Relaxed structures: Ga8Te3Se3S2

In Ga8Te3Se3S2, every Ga atom was replaced by Al or In. Each began in the structure of Ga8Te3Se3S2, and the atoms and the lattice relaxed within its symmetry.

Al8Te3Se3S2 (Pm), held on the lattice of Ga8Te3Se3S2, relaxed in PBE+D3(BJ) (VASP):
{"group": "Pm", "cell": {"a": 6.632, "b": 3.86, "c": 16.12, "beta": 91.69}, "sites": [["Al", "1a", 0.0085, 0, 0.9156], ["Al", "1a", 0.641, 0, 0.4241], ["Al", "1a", 0.6495, 0, 0.5815], ["Al", "1a", 0.9999, 0, 0.0735], ["Al", "1b", 0.1636, 0.5, 0.4234], ["Al", "1b", 0.176, 0.5, 0.5816], ["Al", "1b", 0.5009, 0.5, 0.9171], ["Al", "1b", 0.53, 0.5, 0.075], ["S", "1a", 0.6852, 0, 0.1336], ["S", "1b", 0.1689, 0.5, 0.8595], ["Se", "1a", 0.3127, 0, 0.3522], ["Se", "1a", 0.3317, 0, 0.6543], ["Se", "1a", 0.6632, 0, 0.8476], ["Te", "1b", 0.1871, 0.5, 0.1574], ["Te", "1b", 0.812, 0.5, 0.3399], ["Te", "1b", 0.8366, 0.5, 0.6636]]}
